Trigonal ScSbFe2O6 from first principles

ScSbFe2O6 was built from ScSbNi2O6 (R3) by replacing Ni by Fe.

The geometry is from r2SCAN (our DFT code, 500 eV cutoff) under symmetry constraints. Single-point runs followed with PBEsol+SOC (VASP). Values from PBEsol (our DFT code) follow a separate relaxation.

Computing times, on virtual CPUs of a shared AMD EPYC server
Method | k-points | One run
r2SCAN (our DFT code) | 8×8×8 | 3.4 min on 1 CPU
PBEsol (our DFT code) | 8×8×8 | 2.3 min on 1 CPU
PBEsol+SOC (VASP) | 8×8×8 | not given
r2SCAN (our DFT code, second run) | 8×8×8 | 1.9 min on 1 CPU
HSE06 (VASP) | 5×5×5 | not given
PBEsol+DMFT (w2dynamics) | 8×8×8 | not given
One run is the wall time to compute the 10-atom cell from scratch, at fixed geometry with those k-points, plus any analysis of its bands, orbitals and charges, which differs between methods. DMFT's k-points and times are for primitive cells, which can have fewer atoms, and one run covers its bands and all the iterations of its loop.

The density of states is a broadened average over interpolated bands, and can be 20% or more from the value at the Fermi level itself. Bulk ScSbFe2O6 was computed with parallel spins. At its relaxed geometry under PBEsol, the lower of two antiparallel starts ends about 65 meV per magnetic atom lower, so the moment, gap and stability given are not the ground state's.

The crystal is trigonal (R3). Its primitive cell in POSCAR format:
ScSbFe2O6
1.0
4.0827 -2.7351 2.6371
0.4899 -5.5555 0
4.0827 -2.7351 -2.6371
O Sc Fe Sb
6 1 2 1
Direct
0.5759 0.921 0.2017
0.921 0.2017 0.5759
0.2017 0.5759 0.921
0.4022 0.0944 0.6862
0.0944 0.6862 0.4022
0.6862 0.4022 0.0944
0.7985 0.7985 0.7985
0.006 0.006 0.006
0.5127 0.5127 0.5127
0.3017 0.3017 0.3017

Property | r2SCAN | PBEsol | PBEsol+SOC
Formation energy (eV/atom) | −2.005 | −1.748 | n/a
Spin moment per atom (μB) | 0.80 | 0.80 | 0.80
Volume per atom (Å³) | 11.26 | 11.18 | n/a
Density of states at E_F (states/eV per atom) | 0.43 | 0.57 | 0.65

It has no band gap in r2SCAN, and the states at the Fermi level are mainly Fe d. The hybrid HSE06 in our DFT code has no result, as its electronic state failed the program's own checks. The hybrid HISS in our DFT code has no result, as its electronic state failed the program's own checks. Dynamical mean-field theory (PBEsol+DMFT in w2dynamics; U = 7.2 eV and J = 0.82 eV on Fe d; a static U of 8 eV on O p and 2 eV on Sb p) describes the paramagnet at 600 K. Such results depend on U and J, and a gap is typically 0.6 eV off. The paramagnet is an insulator, whose states are 92% Fe d just below the gap and 19% just above. It has a gap of about 2.0 eV and unscreened d moments of up to 3.9 μB.

At 0 K, r2SCAN finds it unstable in this magnetic order, though PBEsol finds no imaginary vibration at the zone centre.